Relaxed structures: C4H12Br4FeP

In C4H12Br4FeP, every P atom was replaced by N or As. Each began in the structure of C4H12Br4FeP, and the atoms and the lattice relaxed within its symmetry.

C4H12Br4FeP (F-43m), spin-polarized, relaxed in HSE06+D3 (VASP):
{"group": "F-43m", "cell": {"a": 11.142}, "sites": [["Br", "16e", 0.1285, 0.1285, 0.8715], ["C", "16e", 0.1577, 0.1577, 0.3423], ["Fe", "4d", 0.25, 0.25, 0.75], ["H", "48h", 0.1013, 0.1013, 0.2855], ["P", "4c", 0.25, 0.25, 0.25]]}

C4H12Br4FeN (F-43m), spin-polarized, relaxed in rVV10 (our DFT code):
{"group": "F-43m", "cell": {"a": 10.898}, "sites": [["Br", "16e", 0.1245, 0.1245, 0.1245], ["C", "16e", 0.17, 0.17, 0.67], ["Fe", "4c", 0.25, 0.25, 0.25], ["H", "48h", 0.1128, 0.1128, 0.7296], ["N", "4d", 0.25, 0.25, 0.75]]}

C4H12Br4FeN (F-43m), spin-polarized, relaxed in r2SCAN+D3(BJ) (our DFT code):
{"group": "F-43m", "cell": {"a": 10.968}, "sites": [["Br", "16e", 0.1266, 0.1266, 0.1266], ["C", "16e", 0.1713, 0.1713, 0.6713], ["Fe", "4c", 0.25, 0.25, 0.25], ["H", "48h", 0.1149, 0.1149, 0.7302], ["N", "4d", 0.25, 0.25, 0.75]]}

C4H12Br4FeAs (F-43m), spin-polarized, relaxed in rVV10 (our DFT code):
{"group": "F-43m", "cell": {"a": 10.934}, "sites": [["As", "4c", 0.25, 0.25, 0.25], ["Br", "16e", 0.1248, 0.1248, 0.8752], ["C", "16e", 0.1475, 0.1475, 0.3525], ["Fe", "4d", 0.25, 0.25, 0.75], ["H", "48h", 0.0908, 0.0908, 0.2925]]}

C4H12Br4FeAs (F-43m), spin-polarized, relaxed in r2SCAN+D3(BJ) (our DFT code):
{"group": "F-43m", "cell": {"a": 11.008}, "sites": [["As", "4d", 0.25, 0.25, 0.75], ["Br", "16e", 0.127, 0.127, 0.127], ["C", "16e", 0.1498, 0.1498, 0.6498], ["Fe", "4c", 0.25, 0.25, 0.25], ["H", "48h", 0.0937, 0.0937, 0.7086]]}
